Relaxed structures: LaInN2

Hydrostatic pressure was applied to LaInN2. The atoms and the lattice relaxed at each pressure.

LaInN2 (P4/mmm), unstable to distortion according to a learned potential, relaxed in r2SCAN (VASP):
{"group": "P4/mmm", "cell": {"a": 3.587, "c": 4.977}, "sites": [["In", "1d", 0.5, 0.5, 0.5], ["La", "1a", 0, 0, 0], ["N", "1b", 0, 0, 0.5], ["N", "1c", 0.5, 0.5, 0]]}

LaInN2 (P4/mmm), unstable to distortion according to a learned potential, relaxed in PBEsol+D3 (GPAW):
{"group": "P4/mmm", "cell": {"a": 3.55, "c": 4.909}, "sites": [["In", "1d", 0.5, 0.5, 0.5], ["La", "1a", 0, 0, 0], ["N", "1b", 0, 0, 0.5], ["N", "1c", 0.5, 0.5, 0]]}

LaInN2 (P4/mmm), unstable to distortion according to a learned potential, relaxed in r2SCAN+rVV10 (VASP):
{"group": "P4/mmm", "cell": {"a": 3.576, "c": 4.969}, "sites": [["In", "1d", 0.5, 0.5, 0.5], ["La", "1a", 0, 0, 0], ["N", "1b", 0, 0, 0.5], ["N", "1c", 0.5, 0.5, 0]]}

LaInN2 (P4/mmm), at 3 GPa, relaxed in r2SCAN (VASP):
{"group": "P4/mmm", "cell": {"a": 3.558, "c": 4.952}, "sites": [["In", "1d", 0.5, 0.5, 0.5], ["La", "1a", 0, 0, 0], ["N", "1b", 0, 0, 0.5], ["N", "1c", 0.5, 0.5, 0]]}

LaInN2 (P4/mmm), at 3 GPa, relaxed in PBEsol (Quantum ESPRESSO):
{"group": "P4/mmm", "cell": {"a": 3.542, "c": 4.904}, "sites": [["In", "1d", 0.5, 0.5, 0.5], ["La", "1a", 0, 0, 0], ["N", "1b", 0, 0, 0.5], ["N", "1c", 0.5, 0.5, 0]]}

LaInN2 (P4/mmm), at 3 GPa, relaxed in PBEsol+D3 (GPAW):
{"group": "P4/mmm", "cell": {"a": 3.52, "c": 4.889}, "sites": [["In", "1d", 0.5, 0.5, 0.5], ["La", "1a", 0, 0, 0], ["N", "1b", 0, 0, 0.5], ["N", "1c", 0.5, 0.5, 0]]}

LaInN2 (P4/mmm), at 3 GPa, relaxed in r2SCAN+rVV10 (VASP):
{"group": "P4/mmm", "cell": {"a": 3.547, "c": 4.946}, "sites": [["In", "1d", 0.5, 0.5, 0.5], ["La", "1a", 0, 0, 0], ["N", "1b", 0, 0, 0.5], ["N", "1c", 0.5, 0.5, 0]]}

LaInN2 (P4/mmm), at 6 GPa, relaxed in r2SCAN (VASP):
{"group": "P4/mmm", "cell": {"a": 3.533, "c": 4.926}, "sites": [["In", "1d", 0.5, 0.5, 0.5], ["La", "1a", 0, 0, 0], ["N", "1b", 0, 0, 0.5], ["N", "1c", 0.5, 0.5, 0]]}

LaInN2 (P4/mmm), at 6 GPa, relaxed in PBEsol (Quantum ESPRESSO):
{"group": "P4/mmm", "cell": {"a": 3.514, "c": 4.883}, "sites": [["In", "1d", 0.5, 0.5, 0.5], ["La", "1a", 0, 0, 0], ["N", "1b", 0, 0, 0.5], ["N", "1c", 0.5, 0.5, 0]]}

LaInN2 (P4/mmm), at 6 GPa, relaxed in PBEsol+D3 (GPAW):
{"group": "P4/mmm", "cell": {"a": 3.495, "c": 4.867}, "sites": [["In", "1d", 0.5, 0.5, 0.5], ["La", "1a", 0, 0, 0], ["N", "1b", 0, 0, 0.5], ["N", "1c", 0.5, 0.5, 0]]}

LaInN2 (P4/mmm), at 6 GPa, relaxed in r2SCAN+rVV10 (VASP):
{"group": "P4/mmm", "cell": {"a": 3.522, "c": 4.921}, "sites": [["In", "1d", 0.5, 0.5, 0.5], ["La", "1a", 0, 0, 0], ["N", "1b", 0, 0, 0.5], ["N", "1c", 0.5, 0.5, 0]]}

LaInN2 (P4/mmm), at 12 GPa, relaxed in r2SCAN (VASP):
{"group": "P4/mmm", "cell": {"a": 3.489, "c": 4.876}, "sites": [["In", "1d", 0.5, 0.5, 0.5], ["La", "1a", 0, 0, 0], ["N", "1b", 0, 0, 0.5], ["N", "1c", 0.5, 0.5, 0]]}

LaInN2 (P4/mmm), at 12 GPa, relaxed in PBEsol (Quantum ESPRESSO):
{"group": "P4/mmm", "cell": {"a": 3.469, "c": 4.84}, "sites": [["In", "1d", 0.5, 0.5, 0.5], ["La", "1a", 0, 0, 0], ["N", "1b", 0, 0, 0.5], ["N", "1c", 0.5, 0.5, 0]]}

LaInN2 (P4/mmm), at 12 GPa, relaxed in PBEsol+D3 (GPAW):
{"group": "P4/mmm", "cell": {"a": 3.451, "c": 4.822}, "sites": [["In", "1d", 0.5, 0.5, 0.5], ["La", "1a", 0, 0, 0], ["N", "1b", 0, 0, 0.5], ["N", "1c", 0.5, 0.5, 0]]}

LaInN2 (P4/mmm), at 12 GPa, relaxed in r2SCAN+rVV10 (VASP):
{"group": "P4/mmm", "cell": {"a": 3.48, "c": 4.872}, "sites": [["In", "1d", 0.5, 0.5, 0.5], ["La", "1a", 0, 0, 0], ["N", "1b", 0, 0, 0.5], ["N", "1c", 0.5, 0.5, 0]]}
